Relaxed structures: FePtPd3Ni3

In FePtPd3Ni3, one Ni atom in 12 (next to 4 Ni, 4 Pd and 4 Pt) was replaced by Al or Ga. All runs used one cell of 32 atoms, in which the atoms and the lattice relaxed.

FePtPd3Ni3 (P-4m2), spin-polarized, relaxed in PBEsol:
{"group": "P-4m2", "cell": {"a": 3.695, "c": 7.529}, "sites": [["Fe", "1d", 0, 0, 0.5], ["Ni", "1b", 0.5, 0.5, 0], ["Ni", "2g", 0, 0.5, 0.7503], ["Pd", "1c", 0.5, 0.5, 0.5], ["Pd", "2g", 0, 0.5, 0.2515], ["Pt", "1a", 0, 0, 0]]}

Al substituting for Ni (next to 4 Ni, 4 Pd and 4 Pt) in FePtPd3Ni3 (P-4m2), 1 in 12, spin-polarized, relaxed in PBEsol:
{"group": "I-4m2", "cell": {"a": 7.4, "c": 15.104}, "sites": [["Al", "2a", 0, 0, 0], ["Fe", "8h", 0.2498, 0.2502, 0.25], ["Ni", "2b", 0, 0, 0.5], ["Ni", "4f", 0, 0.5, 0.5001], ["Ni", "8i", 0, 0.2499, 0.6251], ["Ni", "8i", 0, 0.2538, 0.1262], ["Pd", "2c", 0, 0.5, 0.25], ["Pd", "2d", 0, 0.5, 0.75], ["Pd", "4e", 0, 0, 0.2499], ["Pd", "8i", 0, 0.249, 0.3742], ["Pd", "8i", 0, 0.2505, 0.8737], ["Pt", "8g", 0.25, 0.25, 0]]}

Al substituting for Ni (next to 4 Ni, 4 Pd and 4 Pt) in FePtPd3Ni3 (P-4m2), 1 in 12, spin-polarized, relaxed in r2SCAN:
{"group": "I-4m2", "cell": {"a": 7.437, "c": 15.307}, "sites": [["Al", "2a", 0, 0, 0], ["Fe", "8h", 0.2498, 0.2502, 0.25], ["Ni", "2b", 0, 0, 0.5], ["Ni", "4f", 0, 0.5, 0.5004], ["Ni", "8i", 0, 0.2511, 0.6243], ["Ni", "8i", 0, 0.2548, 0.125], ["Pd", "2c", 0, 0.5, 0.25], ["Pd", "2d", 0, 0.5, 0.75], ["Pd", "4e", 0, 0, 0.2504], ["Pd", "8i", 0, 0.25, 0.3744], ["Pd", "8i", 0, 0.25, 0.8737], ["Pt", "8g", 0.2499, 0.2499, 0]]}

Ga substituting for Ni (next to 4 Ni, 4 Pd and 4 Pt) in FePtPd3Ni3 (P-4m2), 1 in 12, spin-polarized, relaxed in PBEsol:
{"group": "I-4m2", "cell": {"a": 7.404, "c": 15.104}, "sites": [["Fe", "8h", 0.2499, 0.2501, 0.25], ["Ga", "2a", 0, 0, 0], ["Ni", "2b", 0, 0, 0.5], ["Ni", "4f", 0, 0.5, 0.0002], ["Ni", "8i", 0, 0.2497, 0.6256], ["Ni", "8i", 0, 0.2539, 0.1261], ["Pd", "2c", 0, 0.5, 0.25], ["Pd", "2d", 0, 0.5, 0.75], ["Pd", "4e", 0, 0, 0.2495], ["Pd", "8i", 0, 0.2491, 0.3736], ["Pd", "8i", 0, 0.2512, 0.8739], ["Pt", "8g", 0.2481, 0.2481, 0.5]]}

Ga substituting for Ni (next to 4 Ni, 4 Pd and 4 Pt) in FePtPd3Ni3 (P-4m2), 1 in 12, spin-polarized, relaxed in r2SCAN:
{"group": "I-4m2", "cell": {"a": 7.444, "c": 15.301}, "sites": [["Fe", "8h", 0.2499, 0.2501, 0.25], ["Ga", "2a", 0, 0, 0], ["Ni", "2b", 0, 0, 0.5], ["Ni", "4f", 0, 0.5, 0.5001], ["Ni", "8i", 0, 0.2508, 0.6248], ["Ni", "8i", 0, 0.2549, 0.125], ["Pd", "2c", 0, 0.5, 0.25], ["Pd", "2d", 0, 0.5, 0.75], ["Pd", "4e", 0, 0, 0.2499], ["Pd", "8i", 0, 0.2499, 0.3738], ["Pd", "8i", 0, 0.2508, 0.874], ["Pt", "8g", 0.2481, 0.2481, 0.5]]}
